RbB3S5 (P1)

RbB3S5 was derived from KB3S5 (P1) by replacing K by Rb.

We optimised the atoms and lattice with plane-wave HSE06 in VASP. For comparison we relaxed it with r2SCAN (VASP) and the machine-learned potential PET-OMat-S.

Computing times, on virtual CPUs of a shared Intel Xeon server
Method | k-points | One run
HSE06 (VASP) | 3×3×3 | not given
r2SCAN (VASP) | 6×5×5 | not given
rSCAN (GPAW) | 6×5×5 | 3.7 min on 4 CPUs
r2SCAN-L (VASP) | 6×5×5 | not given
r2SCAN50 (VASP) | 3×3×3 | not given
PET-OMat-S | n/a | under 1 s on 1 CPU
One run is the wall time to compute the 9-atom cell from scratch, at fixed geometry with those k-points, plus any analysis of its bands, orbitals and charges, which differs between methods. Semilocal runs correct the energies, forces and stresses of HSE06 (VASP) for a coarse k-mesh, and a single run's time leaves them out.

The formation energy's elemental references include the S8 molecule. The HSE06 k-mesh is coarse, which can put its gap about 0.05 eV off.

data_RbB3S5
_symmetry_space_group_name_H-M 'P1'
_symmetry_Int_Tables_number 1
_cell_length_a 5.477
_cell_length_b 6.064
_cell_length_c 6.724
_cell_angle_alpha 97.15
_cell_angle_beta 98.35
_cell_angle_gamma 110.76
loop_
_atom_site_label
_atom_site_fract_x
_atom_site_fract_y
_atom_site_fract_z
B1 0.1661 0.4892 0.649
B2 0.53 0.7987 0.4408
B3 0.5737 0.3287 0.4917
S1 0.2303 0.2328 0.5622
S2 0.3935 0.7988 0.6727
S3 0.5815 0.0546 0.3143
S4 0.607 0.5606 0.3141
S5 0.8514 0.4435 0.7387
Rb1 0.0163 0.0282 0.0028

Band gap (eV): HSE06 gives 3.60, r2SCAN gives 2.87
Formation energy (eV/atom): HSE06 gives −0.708, r2SCAN gives −0.769, PET-OMat-S gives −0.646
Volume per atom (Å³): HSE06 gives 22.54, r2SCAN gives 22.04, PET-OMat-S gives 23.14
Bulk modulus (GPa): PET-OMat-S gives 20
Harmonic-mean electron mass (m_e): HSE06 gives 1.106, r2SCAN gives 1.085

r2SCAN50 typically makes a semiconductor's gap 2.2 eV too wide. The hybrid r2SCAN50 in the program VASP disagrees on the band gap, giving 6.24 eV.

At 0 K, PET-OMat-S finds no imaginary vibration in a supercell of 72 atoms.